Relaxed structures: Ta3SbO10

In Ta3SbO10, every O atom was replaced by S or Se. Each began in the structure of Ta3SbO10, and the atoms and the lattice relaxed within its symmetry.

Ta3SbO10 (P4mm), unstable to distortion according to a learned potential, relaxed in PBE (VASP):
{"group": "P4mm", "cell": {"a": 5.314, "c": 9.47}, "sites": [["O", "1a", 0, 0, 0.0032], ["O", "1b", 0.5, 0.5, 0.4982], ["O", "4d", 0.2492, 0.2492, 0.2503], ["O", "4d", 0.25, 0.25, 0.7505], ["Sb", "1b", 0.5, 0.5, 0.2944], ["Ta", "1a", 0, 0, 0.2027], ["Ta", "1a", 0, 0, 0.8019], ["Ta", "1b", 0.5, 0.5, 0.6965]]}

Ta3SbS10 (P4mm), unstable to distortion according to a learned potential, relaxed in PBEsol (GPAW):
{"group": "P4mm", "cell": {"a": 6.376, "c": 12.895}, "sites": [["S", "1a", 0, 0, 0.9971], ["S", "1b", 0.5, 0.5, 0.551], ["S", "4d", 0.2498, 0.2498, 0.7749], ["S", "4d", 0.256, 0.256, 0.2069], ["Sb", "1b", 0.5, 0.5, 0.3071], ["Ta", "1a", 0, 0, 0.1758], ["Ta", "1a", 0, 0, 0.8217], ["Ta", "1b", 0.5, 0.5, 0.72]]}

Ta3SbSe10 (P4mm), unstable to distortion according to a learned potential, relaxed in PBE (VASP):
{"group": "P4mm", "cell": {"a": 6.788, "c": 13.499}, "sites": [["Sb", "1b", 0.5, 0.5, 0.3126], ["Se", "1a", 0, 0, 0.9975], ["Se", "1b", 0.5, 0.5, 0.549], ["Se", "4d", 0.2502, 0.2502, 0.7755], ["Se", "4d", 0.2573, 0.2573, 0.2049], ["Ta", "1a", 0, 0, 0.1782], ["Ta", "1a", 0, 0, 0.82], ["Ta", "1b", 0.5, 0.5, 0.7212]]}
